Relaxed structures: Hg4SeTe3

In Hg4SeTe3, every Hg atom was replaced by Zn or Cd. Each began in the structure of Hg4SeTe3, and the atoms and the lattice relaxed within its symmetry.

Hg4SeTe3 (I-42m), relaxed in PBEsol (GPAW):
{"group": "I-42m", "cell": {"a": 6.424, "c": 12.83}, "sites": [["Hg", "8i", 0.2408, 0.2408, 0.3786], ["Se", "2b", 0, 0, 0.5], ["Te", "2a", 0, 0, 0], ["Te", "4d", 0, 0.5, 0.25]]}

Zn4SeTe3 (I-42m), relaxed in PBEsol (GPAW):
{"group": "I-42m", "cell": {"a": 5.955, "c": 11.891}, "sites": [["Se", "2a", 0, 0, 0], ["Te", "2b", 0, 0, 0.5], ["Te", "4d", 0, 0.5, 0.25], ["Zn", "8i", 0.2382, 0.2382, 0.8794]]}

Cd4SeTe3 (I-42m), relaxed in r2SCAN (VASP):
{"group": "I-42m", "cell": {"a": 6.455, "c": 12.892}, "sites": [["Cd", "8i", 0.2391, 0.2391, 0.3793], ["Se", "2b", 0, 0, 0.5], ["Te", "2a", 0, 0, 0], ["Te", "4d", 0, 0.5, 0.25]]}

Cd4SeTe3 (I-42m), relaxed in PBEsol (GPAW):
{"group": "I-42m", "cell": {"a": 6.373, "c": 12.727}, "sites": [["Cd", "8i", 0.2395, 0.2395, 0.3792], ["Se", "2b", 0, 0, 0.5], ["Te", "2a", 0, 0, 0], ["Te", "4d", 0, 0.5, 0.25]]}

Cd4SeTe3 (I-42m), held on the lattice of Hg4SeTe3, relaxed in r2SCAN (VASP):
{"group": "I-42m", "cell": {"a": 6.484, "c": 12.949}, "sites": [["Cd", "8i", 0.2392, 0.2392, 0.3793], ["Se", "2b", 0, 0, 0.5], ["Te", "2a", 0, 0, 0], ["Te", "4d", 0, 0.5, 0.25]]}

Cd4SeTe3 (started in I-42m), held on the lattice of Hg4SeTe3, relaxed in PBEsol (GPAW):
{"group": "Fmm2", "cell": {"a": 9.086, "b": 9.087, "c": 12.822}, "sites": [["Cd", "8c", 0, 0.2395, 0.6209], ["Cd", "8d", 0.2395, 0, 0.3791], ["Se", "4a", 0, 0, 0.5], ["Te", "4a", 0, 0, 0], ["Te", "8b", 0.25, 0.25, 0.25]]}
